Tl2LiAgI2Cl2 (Pmm2)

Tl2LiAgI2Cl2 was derived from Cs2LiAgBr4 (P4mm) by replacing 50% of the Br by Cl in an ordered pattern, then replacing Cs by Tl, then replacing Br by I.

The geometry is from HSE06 (VASP, 520 eV cutoff) under symmetry constraints. Values from r2SCAN (VASP) and the machine-learned potential MACE-MPA-0 follow a separate relaxation.

Computing times, on virtual CPUs of a shared AMD EPYC server
Method | k-points | One run
HSE06 (VASP) | 4×3×2 | 5.8 min on 12 CPUs
r2SCAN (VASP) | 7×5×3 | 4.6 min on 2 CPUs
MACE-MPA-0 | n/a | under 1 s on 1 CPU
One run is the wall time to compute the 8-atom cell from scratch, at fixed geometry with those k-points, plus any analysis of its bands, orbitals and charges, which differs between methods. Semilocal runs correct the energies, forces and stresses of HSE06 (VASP) for a coarse k-mesh, and a single run's time leaves them out.

A machine-learned potential finds that this structure, once disturbed, distorts and gains at least 18 meV per atom. Spin-orbit coupling is left out of the properties listed below, though the crystal holds I and Tl. The formation energy's elemental references include the I2 molecule. The HSE06 k-mesh is coarse, which can put its gap about 0.05 eV off.

data_Tl2LiAgI2Cl2
_symmetry_space_group_name_H-M 'Pmm2'
_symmetry_Int_Tables_number 25
_cell_length_a 4.362
_cell_length_b 5.612
_cell_length_c 10.8
_cell_angle_alpha 90
_cell_angle_beta 90
_cell_angle_gamma 90
loop_
_atom_site_label
_atom_site_fract_x
_atom_site_fract_y
_atom_site_fract_z
Li1 0 0 0.6685
I1 0 0 0.3254
Cl1 0.5 0.5 0.036
Cl2 0.5 0 0.7709
I2 0 0.5 0.6198
Ag1 0.5 0.5 0.7994
Tl1 0 0 0.0212
Tl2 0.5 0.5 0.3356

Property | Method and value
Band gap (eV) | HSE06 gives 2.79, r2SCAN gives 2.31
Formation energy (eV/atom) | HSE06 gives −0.969, r2SCAN gives −1.040, MACE-MPA-0 gives −0.961
Volume per atom (Å³) | HSE06 gives 33.05, r2SCAN gives 32.02, MACE-MPA-0 gives 33.37
Harmonic-mean electron mass (m_e) | r2SCAN gives 1.197

In HSE06 the gap is indirect; the conduction edge is mainly Tl p.

At 0 K, PBEsol in the program GPAW finds it unstable, with imaginary vibration at the zone centre (down to 55i cm⁻¹).